Relaxed structures: Y2ZnSb4

One point defect at a time was put into Y2ZnSb4: Sb vacancy (site 2 of 3); Zn-on-Sb antisite (site 2 of 3). The perfect cell has 28 atoms. Its lattice was held, and the atoms relaxed.

A neutral Sb vacancy (site 2 of 3) in Y2ZnSb4 (P-4m2), 28-atom cell, relaxed in r2SCAN:
{"group": "I-4m2", "cell": {"a": 8.562, "c": 20.173}, "sites": [["Sb", "2a", 0, 0, 0], ["Sb", "4f", 0, 0.5, 0.5001], ["Sb", "8g", 0.2389, 0.2389, 0.5], ["Sb", "8i", 0, 0.2483, 0.6705], ["Sb", "8i", 0, 0.2485, 0.1718], ["Y", "8i", 0, 0.2502, 0.8788], ["Y", "8i", 0, 0.2561, 0.3766], ["Zn", "2c", 0, 0.5, 0.25], ["Zn", "2d", 0, 0.5, 0.75], ["Zn", "4e", 0, 0, 0.2507]]}

A neutral Sb vacancy (site 2 of 3) in Y2ZnSb4 (P-4m2), 28-atom cell, relaxed in PBEsol:
{"group": "I-4m2", "cell": {"a": 8.546, "c": 19.368}, "sites": [["Sb", "2a", 0, 0, 0], ["Sb", "4f", 0, 0.5, 0.5004], ["Sb", "8g", 0.2395, 0.2395, 0.5], ["Sb", "8i", 0, 0.2483, 0.6689], ["Sb", "8i", 0, 0.2491, 0.1699], ["Y", "8i", 0, 0.2494, 0.8768], ["Y", "8i", 0, 0.2548, 0.3751], ["Zn", "2c", 0, 0.5, 0.25], ["Zn", "2d", 0, 0.5, 0.75], ["Zn", "4e", 0, 0, 0.2504]]}

A neutral Zn-on-Sb antisite (site 2 of 3) in Y2ZnSb4 (P-4m2), 28-atom cell, relaxed in r2SCAN:
{"group": "I-4m2", "cell": {"a": 8.562, "c": 20.173}, "sites": [["Sb", "2d", 0, 0.5, 0.75], ["Sb", "4e", 0, 0, 0.2499], ["Sb", "8h", 0.2398, 0.2602, 0.25], ["Sb", "8i", 0, 0.252, 0.922], ["Sb", "8i", 0, 0.2522, 0.4201], ["Y", "8i", 0, 0.2444, 0.125], ["Y", "8i", 0, 0.25, 0.6287], ["Zn", "2a", 0, 0, 0], ["Zn", "2b", 0, 0, 0.5], ["Zn", "2c", 0, 0.5, 0.25], ["Zn", "4f", 0, 0.5, 0.0005]]}

A neutral Zn-on-Sb antisite (site 2 of 3) in Y2ZnSb4 (P-4m2), 28-atom cell, relaxed in PBEsol:
{"group": "I-4m2", "cell": {"a": 8.546, "c": 19.368}, "sites": [["Sb", "2a", 0, 0, 0], ["Sb", "4f", 0, 0.5, 0.0002], ["Sb", "8g", 0.2399, 0.2399, 0.5], ["Sb", "8i", 0, 0.2481, 0.6684], ["Sb", "8i", 0, 0.2484, 0.1704], ["Y", "8i", 0, 0.2498, 0.8765], ["Y", "8i", 0, 0.2533, 0.3735], ["Zn", "2b", 0, 0, 0.5], ["Zn", "2c", 0, 0.5, 0.25], ["Zn", "2d", 0, 0.5, 0.75], ["Zn", "4e", 0, 0, 0.2503]]}
